Relaxed structures: Rb2PdP2

One point defect at a time was put into Rb2PdP2: P-on-Pd antisite; P interstitial. The perfect cell has 30 atoms. Its lattice was held, and the atoms relaxed.

Rb2PdP2 (Cmcm), relaxed in HSE06:
{"group": "Cmcm", "cell": {"a": 6.641, "b": 14.518, "c": 6.092}, "sites": [["P", "8g", 0.1623, 0.1048, 0.75], ["Pd", "4a", 0, 0, 0], ["Rb", "4c", 0, 0.2129, 0.25], ["Rb", "4c", 0, 0.4212, 0.75]]}

Rb2PdP2 (started in Cmcm), relaxed in PBEsol:
{"group": "C2/c", "cell": {"a": 6.498, "b": 14.453, "c": 5.962, "beta": 90.0}, "sites": [["P", "8f", 0.1672, 0.1059, 0.7501], ["Pd", "4a", 0, 0, 0], ["Rb", "4e", 0, 0.212, 0.25], ["Rb", "4e", 0, 0.4208, 0.75]]}

A neutral P-on-Pd antisite in Rb2PdP2 (Cmcm), 30-atom cell, spin-polarized, relaxed in HSE06:
30
Lattice="6.6415 0 -6.0916 -3.3207 -7.259 -6.0916 -3.3207 7.259 -6.0916" pbc="T T T"
Pd -0.074 -0.191 -15.368
P 0.984 1.438 -13.944
P -1.158 1.336 -13.839
Rb -0.01 -3.165 -13.521
Pd 0.037 -0.012 -12.264
P -5.699 -1.572 -10.932
Rb 3.291 -4.099 -10.681
P -1.014 -1.48 -10.671
Rb -0.181 2.998 -10.727
P 1.137 -1.42 -10.647
Rb -3.361 0.981 -10.639
Rb 3.3 1.458 -10.629
P 2.233 5.112 -10.426
Pd 0.005 0.024 -9.114
P -4.104 -5.022 -7.897
Rb 0.004 5.899 -7.702
Rb 0.042 -3.069 -7.609
Rb 3.515 -0.856 -7.634
P -1.071 1.506 -7.554
P 1.083 1.492 -7.575
Rb -3.472 4.096 -7.638
Rb -3.35 -1.23 -7.543
P -2.16 -5.806 -7.355
Pd 0.017 0.014 -6.006
Rb 0.087 3.226 -4.786
Rb 3.439 0.927 -4.567
P 0.952 -1.527 -4.384
P -1.185 -1.3 -4.431
Pd 0.041 0.178 -2.939
P 0.006 0.002 -0.019

A neutral P-on-Pd antisite in Rb2PdP2 (Cmcm), 30-atom cell, spin-polarized, relaxed in PBEsol:
30
Lattice="6.4984 0 -5.9624 -3.2492 -7.2266 -5.9624 -3.2492 7.2266 -5.9624" pbc="T T T"
Pd -0.05 -0.137 -15.064
P -1.137 1.39 -13.558
P 1.031 1.443 -13.612
Rb -0.048 -3.102 -13.295
Pd 0.025 -0.015 -12.006
P -6.464 0.005 -11.938
P -5.519 -1.634 -10.643
Rb 3.232 -4.099 -10.462
Rb -0.166 2.974 -10.487
P -1.038 -1.497 -10.443
P 1.134 -1.442 -10.432
Rb -3.308 0.999 -10.434
Rb 3.247 1.403 -10.407
P 2.121 5.193 -10.263
Pd -0.001 0.015 -8.922
P -4.179 -5.14 -7.685
Rb -3.364 4.089 -7.461
Rb -0.02 5.945 -7.514
Rb 0.088 -3.026 -7.431
Rb -3.278 -1.253 -7.418
Rb 3.421 -0.91 -7.422
P -1.097 1.507 -7.4
P 1.076 1.506 -7.415
P -2.11 -5.668 -7.275
Pd 0.005 0.015 -5.874
Rb 0.11 3.149 -4.61
Rb 3.367 1.009 -4.504
P 1.017 -1.513 -4.323
P -1.151 -1.38 -4.328
Pd 0.033 0.115 -2.852

A neutral P-on-Pd antisite in Rb2PdP2 (Cmcm), 30-atom cell, spin-polarized, relaxed in r2SCAN:
30
Lattice="6.6014 0 -6.041 -3.3007 -7.262 -6.041 -3.3007 7.262 -6.041" pbc="T T T"
Pd -0.065 -0.174 -15.232
P 1.004 1.444 -13.795
P -1.155 1.367 -13.714
Rb -0.017 -3.136 -13.414
Pd 0.033 -0.023 -12.152
P -6.561 -0.008 -12.102
P -5.641 -1.607 -10.797
Rb 3.277 -4.126 -10.592
P -1.025 -1.503 -10.563
Rb -3.347 1.005 -10.562
Rb -0.181 2.983 -10.644
P 1.139 -1.443 -10.548
Rb 3.286 1.457 -10.544
P 2.201 5.131 -10.346
Pd 0.003 0.025 -9.035
P -4.138 -5.063 -7.822
Rb -3.448 4.12 -7.574
Rb -0.011 5.903 -7.626
Rb 0.049 -3.049 -7.526
Rb -3.33 -1.253 -7.506
Rb 3.482 -0.883 -7.543
P -1.088 1.534 -7.507
P 1.079 1.522 -7.521
P -2.146 -5.77 -7.345
Pd 0.008 0.029 -5.965
Rb 0.102 3.199 -4.729
Rb 3.42 0.979 -4.538
P 0.98 -1.524 -4.385
P -1.177 -1.35 -4.414
Pd 0.038 0.155 -2.931

A neutral P interstitial in Rb2PdP2 (Cmcm), 30-atom cell, spin-polarized, relaxed in HSE06:
31
Lattice="6.6415 0 -6.0916 -3.3207 -7.259 -6.0916 -3.3207 7.259 -6.0916" pbc="T T T"
Pd -0.036 0.086 -15.267
Rb -3.157 -1.227 -13.777
Rb 0.126 -3.069 -13.718
P -1.077 1.618 -13.712
P 1.076 1.573 -13.724
Pd -0.02 0.062 -12.208
P -1.104 -1.461 -10.695
P 1.047 -1.46 -10.679
P -5.615 -1.431 -10.696
Rb -3.326 1.17 -10.724
Rb -0.03 3.137 -10.687
P 2.208 5.82 -10.692
Rb 3.267 1.173 -10.649
Rb 3.309 -4.043 -10.471
Pd -0.039 0.062 -9.166
Rb -0.186 -3.069 -7.654
P 5.114 1.258 -7.655
P 1.018 1.618 -7.661
P -1.852 -5.999 -7.627
P -3.352 -4.419 -7.641
Rb 3.097 -1.226 -7.594
Rb -3.35 -0.995 -7.64
P -1.135 1.573 -7.649
Rb -3.351 4.211 -7.641
Pd -0.023 0.087 -6.106
Rb -0.046 3.217 -4.812
P -1.086 -1.43 -4.585
P 1.052 -1.44 -4.591
Rb 3.292 1.212 -4.596
Pd -0.016 0.021 -2.981
Pd -0.042 0.02 -0.118

A neutral P interstitial in Rb2PdP2 (Cmcm), 30-atom cell, spin-polarized, relaxed in PBEsol:
31
Lattice="6.4984 0 -5.9624 -3.2492 -7.2266 -5.9624 -3.2492 7.2266 -5.9624" pbc="T T T"
Pd -0.047 0.082 -14.951
Rb -3.121 -1.222 -13.476
Rb 0.123 -3.043 -13.435
P -1.104 1.615 -13.423
P 1.07 1.577 -13.436
Pd -0.032 0.055 -11.951
P -1.114 -1.474 -10.463
P 1.055 -1.474 -10.458
P -5.455 -1.448 -10.466
Rb -3.256 1.177 -10.481
Rb -0.028 3.106 -10.459
P 2.132 5.756 -10.465
Rb 3.199 1.174 -10.439
Rb 3.23 -4.038 -10.236
Pd -0.026 0.055 -8.969
P -1.813 -5.939 -7.464
P -3.279 -4.303 -7.479
Rb -0.182 -3.043 -7.486
Rb -3.279 -0.984 -7.48
P 5.004 1.287 -7.494
P -1.128 1.576 -7.484
P 1.047 1.614 -7.497
Rb -3.278 4.193 -7.478
Rb 3.063 -1.224 -7.444
Pd -0.011 0.081 -5.968
Rb -0.039 3.188 -4.721
P 1.06 -1.471 -4.492
P -1.1 -1.449 -4.492
Rb 3.22 1.2 -4.498
Pd -0.016 0.02 -2.916
Pd -0.042 0.02 -0.117

A neutral P interstitial in Rb2PdP2 (Cmcm), 30-atom cell, spin-polarized, relaxed in r2SCAN:
31
Lattice="6.6014 0 -6.041 -3.3007 -7.262 -6.041 -3.3007 7.262 -6.041" pbc="T T T"
Pd -0.04 0.083 -15.142
Rb -3.163 -1.255 -13.653
Rb 0.125 -3.05 -13.611
P -1.094 1.622 -13.596
P 1.071 1.587 -13.607
Pd -0.027 0.056 -12.105
P -1.11 -1.481 -10.605
P 1.051 -1.481 -10.591
P -5.563 -1.447 -10.607
Rb -3.301 1.197 -10.621
Rb 3.243 1.198 -10.575
Rb -0.03 3.124 -10.598
P 2.188 5.796 -10.601
Rb 3.286 -4.068 -10.382
Pd -0.032 0.056 -9.09
P -1.841 -5.975 -7.562
P -3.329 -4.371 -7.578
Rb -0.184 -3.049 -7.585
Rb -3.33 -0.986 -7.577
P 5.083 1.288 -7.592
P -1.13 1.587 -7.589
P 1.035 1.623 -7.6
Rb -3.33 4.221 -7.577
Rb 3.104 -1.255 -7.543
Pd -0.019 0.083 -6.054
Rb -0.044 3.195 -4.774
P 1.053 -1.466 -4.553
Rb 3.271 1.226 -4.556
P -1.098 -1.447 -4.548
Pd -0.017 0.018 -2.95
Pd -0.043 0.018 -0.122
